SnSiSe4 (Cmmm)

SnSiSe4 was built from SnGeO4 (Cmmm; itself made from SnO2 by substitution) by replacing O by Se, then replacing Ge by Si.

Method
Structure relaxed by PBE in the program GPAW. Also run on that structure: rSCAN (VASP). Relaxed separately: the machine-learned potential MACE-MPA-0.

Computing times, on virtual CPUs of a shared server
Method | k-points | One run
PBE (GPAW) | 6×6×10 | 2.5 min on 2 CPUs
rSCAN (VASP) | 6×6×10 | not given
MACE-MPA-0 | n/a | under 1 s on 1 CPU
One run is the wall time to compute the 6-atom cell from scratch, at fixed geometry with those k-points, plus any analysis of its bands, orbitals and charges, which differs between methods.

A machine-learned potential finds that this structure, once disturbed, distorts and gains at least 222 meV per atom. The density of states is a broadened average over interpolated bands, and can be 20% or more from the value at the Fermi level itself.

Structure
data_SnSiSe4
_symmetry_space_group_name_H-M 'Cmmm'
_symmetry_Int_Tables_number 65
_cell_length_a 8.826
_cell_length_b 8.972
_cell_length_c 3.826
_cell_angle_alpha 90
_cell_angle_beta 90
_cell_angle_gamma 90
loop_
_atom_site_label
_atom_site_fract_x
_atom_site_fract_y
_atom_site_fract_z
Se1 0.2092 0 0.5
Se2 0 0.3217 0
Si1 0 0.5 0.5
Sn1 0 0 0

Stability
At 0 K, MACE-MPA-0 finds it unstable, with imaginary vibration at the zone centre (down to 59i cm⁻¹).

Properties
Method | Formation energy (eV/atom) | Volume per atom (Å³) | Density of states at E_F (states/eV per atom)
PBE | −0.076 | 25.25 | 0.30
MACE-MPA-0 | −0.083 | 24.97 | n/a
rSCAN | n/a | n/a | 0.23

It has no band gap in PBE, and the states at the Fermi level are mainly Se p.